Computed properties of Ti3Ta2NbCu3Ru3 (Cmm2)

Ti3Ta2NbCu3Ru3 was built from TiNbMnRu (P4mm) by replacing 66.7% of the Nb by Ta in an ordered pattern, then replacing Mn by Cu.

How was it computed?
We optimised the atoms and lattice with plane-wave r2SCAN, keeping the symmetry. For comparison we relaxed it with the hybrid HSE06 and PBEsol.

Computing times, on virtual CPUs of a shared AMD EPYC server
Method | k-points | One run
r2SCAN | 7×5×7 | 2 min on 1 CPU
PBEsol | 7×5×7 | 86 s on 1 CPU
r2SCAN+rVV10 | 7×5×7 | 84 s on 1 CPU
HSE06 | 7×5×7 | 1.8 min on 8 CPUs
One run is the wall time to compute the 12-atom cell from scratch, at fixed geometry with those k-points, plus any analysis of its bands, orbitals and charges, which differs between methods.

HSE06 tends to make a metal's bands too wide and its moments too large, so a GGA is often nearer to measurement. The density of states is a broadened average over interpolated bands, and can be 20% or more from the value at the Fermi level itself.

What does the calculation predict?
Property | Method and value
Formation energy (eV/atom) | r2SCAN gives −0.283, HSE06 gives −0.335, PBEsol gives −0.246
Volume per atom (Å³) | r2SCAN gives 14.79, HSE06 gives 14.76, PBEsol gives 14.53
Bulk modulus (GPa) | HSE06 gives 207, PBEsol gives 207
Density of states within 0.4 eV of E_F (states/eV per atom) | r2SCAN gives 0.63, HSE06 gives 0.39, PBEsol gives 0.70
Shear modulus (GPa) | HSE06 gives 81, PBEsol gives 71
Debye temperature from elasticity (K) | HSE06 gives 382, PBEsol gives 358

It has no band gap in r2SCAN. It has none in HSE06 either.

What is known of its stability?
At 0 K, r2SCAN finds no imaginary vibration at the zone centre.

Where are the atoms?
The crystal is orthorhombic (Cmm2). Its primitive cell in POSCAR format:
Ti3Ta2NbCu3Ru3
1.0
-3.0576 -3.0576 0
0 0 -6.3294
3.0577 -6.1153 0
Ti Cu Nb Ta Ru
3 3 1 2 3
Direct
0 0.0033 0
0.3342 0.0055 0.3317
0.6658 0.0055 0.6683
0.5 0.7805 0
0.8285 0.7753 0.3431
0.1715 0.7753 0.6569
0 0.511 0
0.3352 0.5045 0.3297
0.6648 0.5045 0.6703
0.5 0.2413 0
0.833 0.244 0.3341
0.167 0.244 0.6659